LaGa5Al2O12 (R3)

LaGa5Al2O12 was modelled from In3AlO6 (R3; itself made from In2O3 by substitution) by replacing In by Bi, then replacing 83.3% of the Bi by Ga in an ordered pattern, then replacing Bi by La.

VASP relaxed the cell in PBEsol, with PBE PAW potentials (O, Al, Ga_d, La), a 520 eV cutoff, Gaussian smearing of 0.02 eV. That geometry also served for the hybrid HSE06@PBE (GPAW). A copy was also relaxed with the machine-learned potential MACE-MPA-0.

Computing times, on virtual CPUs of a shared server
Method | k-points | One run
PBEsol (VASP) | 4×4×4 | not given
HSE06@PBE (GPAW) | 2×2×2 | 3.5 min on 4 CPUs
MACE-MPA-0 | n/a | under 1 s on 1 CPU
One run is the wall time to compute the 20-atom cell from scratch, at fixed geometry with those k-points, plus any analysis of its bands, orbitals and charges, which differs between methods.

Property | Method and value
Band gap (eV) | PBEsol gives 2.60, HSE06@PBE gives 4.31
Formation energy (eV/atom) | PBEsol gives −2.375, MACE-MPA-0 gives −2.408
Volume per atom (Å³) | PBEsol gives 10.15, MACE-MPA-0 gives 10.43
Bulk modulus (GPa) | MACE-MPA-0 gives 184
Harmonic-mean electron mass (m_e) | PBEsol gives 0.286

In PBEsol the gap is indirect; the valence edge is mainly O p; the conduction edge is mainly Ga s and O s.

At 0 K, MACE-MPA-0 finds no imaginary vibration in a supercell of 80 atoms.

data_LaGa5Al2O12
_symmetry_space_group_name_H-M 'R3'
_symmetry_Int_Tables_number 146
_cell_length_a 5.081
_cell_length_b 5.081
_cell_length_c 27.23
_cell_angle_alpha 90
_cell_angle_beta 90
_cell_angle_gamma 120
loop_
_atom_site_label
_atom_site_fract_x
_atom_site_fract_y
_atom_site_fract_z
O1 0.0091 0.3218 0.1201
O2 0.0141 0.349 0.2915
O3 0.0334 0.6657 0.0416
O4 0.5741 0.025 0.2093
Al1 0 0 0.9242
Al2 0 0 0.424
Ga1 0 0 0.6812
La1 0 0 0.1923
Ga2 0 0 0.5786
Ga3 0 0 0.0736
Ga4 0 0 0.8153
Ga5 0 0 0.3234